Relaxed structures: Y3SnTe2

In Y3SnTe2, one Y atom in 15 (site 2 of 2) was replaced by Zr or Bi. All runs used one cell of 30 atoms, in which the atoms and the lattice relaxed.

Y3SnTe2 (C2/m), relaxed in r2SCAN:
{"group": "C2/m", "cell": {"a": 7.582, "b": 13.195, "c": 4.396, "beta": 125.4}, "sites": [["Sn", "2d", 0, 0.5, 0.5], ["Te", "4h", 0, 0.1695, 0.5], ["Y", "2a", 0, 0, 0], ["Y", "4g", 0, 0.3427, 0]]}

Y3SnTe2 (C2/m), relaxed in PBEsol:
{"group": "C2/m", "cell": {"a": 7.473, "b": 12.966, "c": 4.332, "beta": 125.36}, "sites": [["Sn", "2d", 0, 0.5, 0.5], ["Te", "4h", 0, 0.169, 0.5], ["Y", "2a", 0, 0, 0], ["Y", "4g", 0, 0.3401, 0]]}

Zr substituting for Y (site 2 of 2) in Y3SnTe2 (C2/m), 1 in 15, relaxed in r2SCAN:
30
Lattice="-6.5618 -3.0768 -6.5764 -6.5618 -3.0768 6.5764 -8.7503 6.1562 0" pbc="T T T"
Y -13.084 -0.002 -4.538
Y -8.75 0.001 -4.5
Te -13.125 3.079 -4.361
Te -8.747 -3.081 -4.348
Te -15.281 -0.085 -2.23
Te -10.939 0.025 -2.228
Te -6.56 -0.023 -2.228
Y -10.947 -3.067 -2.093
Y -15.309 3.025 -2.076
Y -10.941 3.133 -2.076
Sn -13.164 -3.074 -0.038
Sn -8.756 -3.077 -0.009
Y -17.482 -0.002 -0.021
Y -13.118 0.001 0.014
Y -8.75 0.001 0.001
Y -4.381 0.002 0.014
Sn -13.125 3.079 0.007
Sn -8.743 3.079 -0.009
Y -10.977 -3.073 2.038
Y -6.576 -3.061 2.079
Y -10.924 3.063 2.079
Te -15.314 0.007 2.228
Te -10.877 -0.003 2.283
Te -6.622 0.005 2.283
Te -8.779 -2.989 4.346
Te -13.125 3.079 4.34
Y -13.114 -0.007 4.483
Zr -8.75 0.001 4.621
Sn -10.897 0 6.538
Y -6.579 -3.073 6.555

Zr substituting for Y (site 2 of 2) in Y3SnTe2 (C2/m), 1 in 15, relaxed in PBEsol:
30
Lattice="-6.4672 -3.035 -6.4645 -6.4672 -3.035 6.4645 -8.6234 6.0712 0" pbc="T T T"
Y -12.897 -0.003 -4.434
Y -8.623 0 -4.391
Te -8.618 -3.038 -4.283
Te -12.935 3.036 -4.299
Te -15.05 -0.086 -2.183
Te -10.783 0.028 -2.185
Te -6.463 -0.027 -2.185
Y -10.786 -3.024 -2.089
Y -15.084 2.98 -2.072
Y -10.786 3.092 -2.072
Sn -12.977 -3.033 -0.041
Sn -8.628 -3.035 -0.009
Y -17.229 0 -0.023
Y -12.915 0.003 0.025
Y -8.623 0 -0.002
Y -4.332 -0.002 0.025
Sn -12.935 3.036 0.012
Sn -8.618 3.036 -0.009
Y -10.817 -3.031 2.03
Y -6.484 -3.023 2.079
Y -10.762 3.024 2.079
Te -15.095 0.004 2.181
Te -10.71 -0.003 2.245
Te -6.536 0.004 2.245
Te -8.664 -2.948 4.281
Te -12.935 3.036 4.274
Y -12.927 -0.01 4.375
Zr -8.623 0 4.492
Y -6.485 -3.034 6.441
Sn -10.737 -0.001 6.423

Bi substituting for Y (site 2 of 2) in Y3SnTe2 (C2/m), 1 in 15, relaxed in r2SCAN:
30
Lattice="-6.6089 -3.101 -6.647 -6.6089 -3.101 6.647 -8.8204 6.22 0" pbc="T T T"
Y -8.815 0.007 -4.605
Te -8.789 -3.093 -4.453
Y -13.304 -0.002 -4.458
Te -13.226 3.117 -4.415
Te -11.001 -0.019 -2.266
Te -6.63 0.033 -2.266
Te -15.487 0.118 -2.325
Y -10.968 -3.113 -2.175
Y -6.619 -3.045 -2.107
Y -11.012 3.059 -2.107
Sn -8.832 -3.091 -0.019
Y -17.631 0.038 -0.043
Y -13.264 0.017 -0.049
Y -8.815 0.007 0.024
Y -4.367 -0.002 -0.049
Sn -13.226 3.117 -0.043
Sn -8.799 3.106 -0.019
Sn -13.008 -3.102 0.076
Sn -4.623 3.117 0.076
Y -6.595 -3.078 2.048
Y -11.036 3.093 2.048
Y -10.936 -3.084 2.189
Te -15.451 0.007 2.194
Te -11.064 0.012 2.192
Te -6.566 0.002 2.192
Te -8.753 -3.204 4.322
Te -13.226 3.117 4.356
Y -13.272 0.026 4.472
Bi -8.815 0.007 5.254
Y -15.429 3.095 6.604

Bi substituting for Y (site 2 of 2) in Y3SnTe2 (C2/m), 1 in 15, relaxed in PBEsol:
30
Lattice="-6.5176 -3.0574 -6.5233 -6.5176 -3.0574 6.5233 -8.6926 6.1201 0" pbc="T T T"
Y -8.691 0.002 -4.488
Te -8.659 -3.055 -4.381
Y -13.103 -0.003 -4.351
Te -13.037 3.062 -4.32
Te -15.27 0.045 -2.254
Y -10.807 -3.067 -2.176
Te -10.845 -0.018 -2.219
Te -6.537 0.022 -2.219
Y -6.534 -3.013 -2.095
Y -10.849 3.017 -2.095
Sn -8.714 -3.046 -0.016
Y -17.405 0.043 -0.03
Y -13.056 0.029 -0.036
Y -8.691 0.002 0.008
Y -4.326 -0.025 -0.036
Sn -13.037 3.062 -0.049
Sn -8.668 3.05 -0.016
Sn -12.838 -3.059 0.063
Sn -4.545 3.063 0.063
Y -6.496 -3.043 2.032
Y -10.887 3.047 2.032
Te -15.241 0.002 2.142
Y -10.797 -3.051 2.172
Te -10.873 0.002 2.175
Te -6.509 0.002 2.175
Te -8.63 -3.098 4.269
Y -13.093 0.013 4.347
Te -13.037 3.062 4.279
Bi -8.691 0.002 5.053
Y -15.188 3.024 6.493
